Crystal record: Hf3Ta3C4Ge2 (P3m1)

Hf3Ta3C4Ge2 was derived from Sn3Si3C4Ge2 (P3m1; itself made from SiC by substitution) by replacing Si by Ta, then replacing Sn by Hf.

rev-vdW-DF2: plane-wave DFT (VASP), gave the structure

Computing times, on virtual CPUs of a shared server
Method | k-points | One run
rev-vdW-DF2 (VASP) | 10×10×2 | 4.5 min on 8 CPUs
One run is the wall time to compute the 12-atom cell from scratch, at fixed geometry with those k-points, plus any analysis of its bands, orbitals and charges, which differs between methods.

A machine-learned potential finds that this structure, once disturbed, distorts and gains at least 741 meV per atom. The density of states is a broadened average over interpolated bands, and can be 20% or more from the value at the Fermi level itself. The formation energy's elemental references include diamond-cubic C.

Property | rev-vdW-DF2
Formation energy (eV/atom) | −0.049
Volume per atom (Å³) | 17.22
Density of states within 0.4 eV of E_F (states/eV per atom) | 0.51

It has no band gap in rev-vdW-DF2, and the states at the Fermi level are mainly Ta d and Hf d.

The crystal is trigonal (P3m1). Its primitive cell in extended XYZ format, in Å:
12
Lattice="2.9283 1.6906 0 -2.9283 1.6906 0 0 0 20.8751" pbc="T T T"
C 0 0 0.096
C -0.976 1.691 2.84
C 0 0 10.594
C 0.976 1.691 17.891
Ta 0 0 2.143
Ta 0 0 12.592
Ta -0.976 1.691 17.253
Ge 0.976 1.691 7.104
Ge -0.976 1.691 14.588
Hf -0.976 1.691 4.945
Hf 0.976 1.691 9.849
Hf 0.976 1.691 20.136